Relaxed structures: Cu2GaAlO4

In Cu2GaAlO4, every Cu atom was replaced by Ag or Au. Each began in the structure of Cu2GaAlO4, and the atoms and the lattice relaxed within its symmetry.

Cu2GaAlO4 (Pmma), relaxed in PBEsol (our DFT code):
{"group": "Pmma", "cell": {"a": 11.336, "b": 2.908, "c": 5.052}, "sites": [["Al", "2a", 0, 0, 0], ["Cu", "2e", 0.25, 0, 0.3253], ["Cu", "2f", 0.25, 0.5, 0.8411], ["Ga", "2d", 0, 0.5, 0.5], ["O", "4i", 0.0874, 0, 0.3232], ["O", "4j", 0.0869, 0.5, 0.843]]}

Cu2GaAlO4 (Pmma), relaxed in SG4 (VASP):
{"group": "Pmma", "cell": {"a": 11.371, "b": 2.905, "c": 5.048}, "sites": [["Al", "2a", 0, 0, 0], ["Cu", "2e", 0.25, 0, 0.3255], ["Cu", "2f", 0.25, 0.5, 0.8407], ["Ga", "2d", 0, 0.5, 0.5], ["O", "4i", 0.0873, 0, 0.3227], ["O", "4j", 0.0867, 0.5, 0.8434]]}

Cu2GaAlO4 (Pmma), relaxed in r2SCAN+D3(BJ)-ATM (our DFT code):
{"group": "Pmma", "cell": {"a": 11.348, "b": 2.895, "c": 5.029}, "sites": [["Al", "2a", 0, 0, 0], ["Cu", "2e", 0.25, 0, 0.3264], ["Cu", "2f", 0.25, 0.5, 0.8398], ["Ga", "2d", 0, 0.5, 0.5], ["O", "4i", 0.0871, 0, 0.3233], ["O", "4j", 0.0866, 0.5, 0.8428]]}

Cu2GaAlO4 (Pmma), relaxed in BLYP+D3 (SIESTA):
{"group": "Pmma", "cell": {"a": 11.62, "b": 2.934, "c": 5.104}, "sites": [["Al", "2a", 0, 0, 0], ["Cu", "2e", 0.25, 0, 0.3248], ["Cu", "2f", 0.25, 0.5, 0.8417], ["Ga", "2d", 0, 0.5, 0.5], ["O", "4i", 0.0875, 0, 0.3218], ["O", "4j", 0.0867, 0.5, 0.8443]]}

Ag2GaAlO4 (Pmma), relaxed in PBEsol (our DFT code):
{"group": "Pmma", "cell": {"a": 12.267, "b": 2.931, "c": 5.089}, "sites": [["Ag", "2e", 0.25, 0, 0.3317], ["Ag", "2f", 0.25, 0.5, 0.8351], ["Al", "2a", 0, 0, 0], ["Ga", "2d", 0, 0.5, 0.5], ["O", "4i", 0.0803, 0, 0.3237], ["O", "4j", 0.0798, 0.5, 0.8428]]}

Ag2GaAlO4 (Pmma), relaxed in SG4 (VASP):
{"group": "Pmma", "cell": {"a": 12.272, "b": 2.93, "c": 5.087}, "sites": [["Ag", "2e", 0.25, 0, 0.3317], ["Ag", "2f", 0.25, 0.5, 0.8352], ["Al", "2a", 0, 0, 0], ["Ga", "2d", 0, 0.5, 0.5], ["O", "4i", 0.0803, 0, 0.3232], ["O", "4j", 0.0798, 0.5, 0.8432]]}

Ag2GaAlO4 (Pmma), relaxed in r2SCAN+D3(BJ)-ATM (our DFT code):
{"group": "Pmma", "cell": {"a": 12.316, "b": 2.922, "c": 5.072}, "sites": [["Ag", "2e", 0.25, 0, 0.3319], ["Ag", "2f", 0.25, 0.5, 0.8347], ["Al", "2a", 0, 0, 0], ["Ga", "2d", 0, 0.5, 0.5], ["O", "4i", 0.0797, 0, 0.3238], ["O", "4j", 0.0792, 0.5, 0.8426]]}

Ag2GaAlO4 (Pmma), relaxed in BLYP+D3 (SIESTA):
{"group": "Pmma", "cell": {"a": 12.573, "b": 2.965, "c": 5.149}, "sites": [["Ag", "2e", 0.25, 0, 0.332], ["Ag", "2f", 0.25, 0.5, 0.8353], ["Al", "2a", 0, 0, 0], ["Ga", "2d", 0, 0.5, 0.5], ["O", "4i", 0.0802, 0, 0.3223], ["O", "4j", 0.0796, 0.5, 0.8443]]}

Au2GaAlO4 (Pmma), relaxed in PBEsol (our DFT code):
{"group": "Pmma", "cell": {"a": 12.229, "b": 2.946, "c": 5.113}, "sites": [["Al", "2a", 0, 0, 0], ["Au", "2e", 0.25, 0, 0.3315], ["Au", "2f", 0.25, 0.5, 0.8352], ["Ga", "2d", 0, 0.5, 0.5], ["O", "4i", 0.0795, 0, 0.3238], ["O", "4j", 0.0791, 0.5, 0.8428]]}

Au2GaAlO4 (Pmma), relaxed in SG4 (VASP):
{"group": "Pmma", "cell": {"a": 12.235, "b": 2.942, "c": 5.108}, "sites": [["Al", "2a", 0, 0, 0], ["Au", "2e", 0.25, 0, 0.3315], ["Au", "2f", 0.25, 0.5, 0.8352], ["Ga", "2d", 0, 0.5, 0.5], ["O", "4i", 0.0796, 0, 0.3233], ["O", "4j", 0.0792, 0.5, 0.8432]]}

Au2GaAlO4 (Pmma), relaxed in r2SCAN+D3(BJ)-ATM (our DFT code):
{"group": "Pmma", "cell": {"a": 12.253, "b": 2.942, "c": 5.106}, "sites": [["Al", "2a", 0, 0, 0], ["Au", "2e", 0.25, 0, 0.3316], ["Au", "2f", 0.25, 0.5, 0.8349], ["Ga", "2d", 0, 0.5, 0.5], ["O", "4i", 0.0789, 0, 0.3238], ["O", "4j", 0.0786, 0.5, 0.8426]]}

Au2GaAlO4 (Pmma), relaxed in BLYP+D3 (SIESTA):
{"group": "Pmma", "cell": {"a": 12.544, "b": 2.986, "c": 5.187}, "sites": [["Al", "2a", 0, 0, 0], ["Au", "2e", 0.25, 0, 0.3317], ["Au", "2f", 0.25, 0.5, 0.8354], ["Ga", "2d", 0, 0.5, 0.5], ["O", "4i", 0.0791, 0, 0.3222], ["O", "4j", 0.0787, 0.5, 0.8445]]}
